Computed properties of HfZr2NbO8 (Pmm2)

This crystal was derived from HfZr3O8 (P-4m2; itself made from ZrO2 by substitution) by replacing 33.3% of the Zr by Ti in an ordered pattern, then replacing Ti by Nb.

How was it computed?
The DFT code relaxed the cell in PBE, with the DFT code's soft PAW datasets, plane waves to 420 eV, Gaussian smearing of 0.1 eV. A copy was also relaxed with the machine-learned potential PET-OMat-S.

Computing times, on virtual CPUs of a shared Intel Xeon (Granite Rapids) server
Method | k-points | One run
PBE | 8×8×3 | 1.7 min on 1 CPU
r2SCAN | 8×8×3 | 1.8 min on 1 CPU
PET-OMat-S | n/a | under 1 s on 1 CPU
One run is the wall time to compute the 12-atom cell from scratch, at fixed geometry with those k-points, plus any analysis of its bands, orbitals and charges, which differs between methods.

The density of states is a broadened average over interpolated bands, and can be 20% or more from the value at the Fermi level itself.

Where are the atoms?
The crystal is orthorhombic (Pmm2). Its primitive cell in POSCAR format:
HfZr2NbO8
1.0
3.6032 0 0
0 3.6034 0
0 0 10.4511
O Nb Zr Hf
8 1 2 1
Direct
0 0.5 0.8997
0 0.5 0.1514
0.5 0 0.0945
0.5 0 0.8433
0 0.5 0.4045
0 0.5 0.6576
0.5 0 0.6012
0.5 0 0.3478
0 0 0.7502
0 0 0.2497
0.5 0.5 0.5026
0.5 0.5 0.9974

What does the calculation predict?
Property | Method and value
Formation energy (eV/atom) | PBE gives −3.109
Volume per atom (Å³) | PBE gives 11.31, PET-OMat-S gives 11.32
Bulk modulus (GPa) | PET-OMat-S gives 167
Density of states within 0.4 eV of E_F (states/eV per atom) | PBE gives 0.26

It has no band gap in PBE, and the states at the Fermi level are mainly Nb d.

What is known of its stability?
At 0 K, PET-OMat-S finds it unstable, with imaginary vibration in a supercell of 48 atoms (down to 87i cm⁻¹).